Relaxed structures: TiMoC2

In TiMoC2, one Mo atom in 7 was replaced by V, Nb or Pb. All runs used one cell of 28 atoms, in which the atoms and the lattice relaxed.

V substituting for Mo in TiMoC2 (R-3m), 1 in 7, relaxed in r2SCAN (VASP):
{"group": "R-3", "cell": {"a": 8.06, "c": 15.095}, "sites": [["C", "6c", 0, 0, 0.2517], ["C", "18f", 0.0465, 0.2334, 0.4174], ["C", "18f", 0.0486, 0.2388, 0.9179], ["Mo", "18f", 0.0481, 0.2379, 0.1668], ["Ti", "3a", 0, 0, 0], ["Ti", "18f", 0.0471, 0.2373, 0.6659], ["V", "3b", 0, 0, 0.5]]}

V substituting for Mo in TiMoC2 (R-3m), 1 in 7, relaxed in PBEsol (VASP):
{"group": "R-3", "cell": {"a": 7.999, "c": 14.974}, "sites": [["C", "6c", 0, 0, 0.2485], ["C", "18f", 0.0464, 0.8131, 0.9172], ["C", "18f", 0.0486, 0.8098, 0.4179], ["Mo", "18f", 0.0487, 0.8097, 0.6667], ["Ti", "3b", 0, 0, 0.5], ["Ti", "18f", 0.0469, 0.8095, 0.1661], ["V", "3a", 0, 0, 0]]}

Nb substituting for Mo in TiMoC2 (R-3m), 1 in 7, relaxed in r2SCAN (VASP):
{"group": "R-3", "cell": {"a": 8.106, "c": 15.178}, "sites": [["C", "6c", 0, 0, 0.2521], ["C", "18f", 0.0479, 0.2381, 0.918], ["C", "18f", 0.0485, 0.2398, 0.4157], ["Mo", "18f", 0.044, 0.2324, 0.1663], ["Nb", "3b", 0, 0, 0.5], ["Ti", "3a", 0, 0, 0], ["Ti", "18f", 0.0474, 0.2386, 0.6668]]}

Nb substituting for Mo in TiMoC2 (R-3m), 1 in 7, relaxed in PBEsol (VASP):
{"group": "R-3", "cell": {"a": 8.045, "c": 15.05}, "sites": [["C", "6c", 0, 0, 0.2482], ["C", "18f", 0.0478, 0.8096, 0.418], ["C", "18f", 0.0486, 0.8083, 0.9155], ["Mo", "18f", 0.0449, 0.8107, 0.6664], ["Nb", "3a", 0, 0, 0], ["Ti", "3b", 0, 0, 0.5], ["Ti", "18f", 0.0477, 0.8093, 0.1667]]}

Pb substituting for Mo in TiMoC2 (R-3m), 1 in 7, relaxed in r2SCAN (VASP):
{"group": "R-3", "cell": {"a": 8.216, "c": 15.191}, "sites": [["C", "6c", 0, 0, 0.243], ["C", "18f", 0.0458, 0.8081, 0.4182], ["C", "18f", 0.0518, 0.7961, 0.9149], ["Mo", "18f", 0.0376, 0.8181, 0.6671], ["Pb", "3a", 0, 0, 0], ["Ti", "3b", 0, 0, 0.5], ["Ti", "18f", 0.0519, 0.811, 0.1652]]}

Pb substituting for Mo in TiMoC2 (R-3m), 1 in 7, relaxed in PBEsol (VASP):
{"group": "R-3", "cell": {"a": 8.159, "c": 15.044}, "sites": [["C", "6c", 0, 0, 0.2568], ["C", "18f", 0.0453, 0.2378, 0.9183], ["C", "18f", 0.0521, 0.2563, 0.415], ["Mo", "18f", 0.0375, 0.221, 0.167], ["Pb", "3b", 0, 0, 0.5], ["Ti", "3a", 0, 0, 0], ["Ti", "18f", 0.0528, 0.2409, 0.665]]}
